Relaxed structures: Au2CoSn

In Au2CoSn, every Au atom was replaced by Ni, Cu, Pd or In. Each began in the structure of Au2CoSn, and the atoms and the lattice relaxed within its symmetry.

Au2CoSn (F-43m), spin-polarized, unstable to distortion according to a learned potential, relaxed in r2SCAN (our DFT code):
{"group": "F-43m", "cell": {"a": 6.556}, "sites": [["Au", "4a", 0, 0, 0], ["Au", "4c", 0.25, 0.25, 0.25], ["Co", "4b", 0, 0, 0.5], ["Sn", "4d", 0.25, 0.25, 0.75]]}

Au2CoSn (F-43m), spin-polarized, unstable to distortion according to a learned potential, relaxed in BEEF-vdW (VASP):
{"group": "F-43m", "cell": {"a": 6.601}, "sites": [["Au", "4a", 0, 0, 0], ["Au", "4c", 0.25, 0.25, 0.25], ["Co", "4b", 0, 0, 0.5], ["Sn", "4d", 0.25, 0.25, 0.75]]}

Ni2CoSn (F-43m), spin-polarized, unstable to distortion according to a learned potential, relaxed in r2SCAN (our DFT code):
{"group": "F-43m", "cell": {"a": 5.917}, "sites": [["Co", "4b", 0, 0, 0.5], ["Ni", "4a", 0, 0, 0], ["Ni", "4c", 0.25, 0.25, 0.25], ["Sn", "4d", 0.25, 0.25, 0.75]]}

Ni2CoSn (F-43m), spin-polarized, unstable to distortion according to a learned potential, relaxed in BEEF-vdW (VASP):
{"group": "F-43m", "cell": {"a": 5.965}, "sites": [["Co", "4b", 0, 0, 0.5], ["Ni", "4a", 0, 0, 0], ["Ni", "4c", 0.25, 0.25, 0.25], ["Sn", "4d", 0.25, 0.25, 0.75]]}

Cu2CoSn (F-43m), relaxed in PBEsol (Quantum ESPRESSO):
{"group": "F-43m", "cell": {"a": 5.946}, "sites": [["Co", "4b", 0, 0, 0.5], ["Cu", "4a", 0, 0, 0], ["Cu", "4c", 0.25, 0.25, 0.25], ["Sn", "4d", 0.25, 0.25, 0.75]]}

Cu2CoSn (F-43m), relaxed in BEEF-vdW (VASP):
{"group": "F-43m", "cell": {"a": 6.079}, "sites": [["Co", "4b", 0, 0, 0.5], ["Cu", "4a", 0, 0, 0], ["Cu", "4c", 0.25, 0.25, 0.25], ["Sn", "4d", 0.25, 0.25, 0.75]]}

Pd2CoSn (F-43m), spin-polarized, unstable to distortion according to a learned potential, relaxed in PBEsol (Quantum ESPRESSO):
{"group": "F-43m", "cell": {"a": 6.192}, "sites": [["Co", "4b", 0, 0, 0.5], ["Pd", "4a", 0, 0, 0], ["Pd", "4c", 0.25, 0.25, 0.25], ["Sn", "4d", 0.25, 0.25, 0.75]]}

Pd2CoSn (F-43m), spin-polarized, unstable to distortion according to a learned potential, relaxed in BEEF-vdW (VASP):
{"group": "F-43m", "cell": {"a": 6.338}, "sites": [["Co", "4b", 0, 0, 0.5], ["Pd", "4a", 0, 0, 0], ["Pd", "4c", 0.25, 0.25, 0.25], ["Sn", "4d", 0.25, 0.25, 0.75]]}

In2CoSn (F-43m), unstable to distortion according to a learned potential, relaxed in PBEsol (Quantum ESPRESSO):
{"group": "F-43m", "cell": {"a": 6.824}, "sites": [["Co", "4b", 0, 0, 0.5], ["In", "4a", 0, 0, 0], ["In", "4c", 0.25, 0.25, 0.25], ["Sn", "4d", 0.25, 0.25, 0.75]]}

In2CoSn (F-43m), unstable to distortion according to a learned potential, relaxed in BEEF-vdW (VASP):
{"group": "F-43m", "cell": {"a": 7.047}, "sites": [["Co", "4b", 0, 0, 0.5], ["In", "4a", 0, 0, 0], ["In", "4c", 0.25, 0.25, 0.25], ["Sn", "4d", 0.25, 0.25, 0.75]]}

Cu2CoSn (F-43m), held on the lattice of Au2CoSn, spin-polarized, relaxed in r2SCAN (our DFT code):
{"group": "F-43m", "cell": {"a": 6.556}, "sites": [["Co", "4b", 0, 0, 0.5], ["Cu", "4a", 0, 0, 0], ["Cu", "4c", 0.25, 0.25, 0.25], ["Sn", "4d", 0.25, 0.25, 0.75]]}

Cu2CoSn (F-43m), held on the lattice of Au2CoSn, spin-polarized, relaxed in PBEsol (Quantum ESPRESSO):
{"group": "F-43m", "cell": {"a": 6.415}, "sites": [["Co", "4b", 0, 0, 0.5], ["Cu", "4a", 0, 0, 0], ["Cu", "4c", 0.25, 0.25, 0.25], ["Sn", "4d", 0.25, 0.25, 0.75]]}

Cu2CoSn (F-43m), held on the lattice of Au2CoSn, spin-polarized, relaxed in BEEF-vdW (VASP):
{"group": "F-43m", "cell": {"a": 6.601}, "sites": [["Co", "4b", 0, 0, 0.5], ["Cu", "4a", 0, 0, 0], ["Cu", "4c", 0.25, 0.25, 0.25], ["Sn", "4d", 0.25, 0.25, 0.75]]}
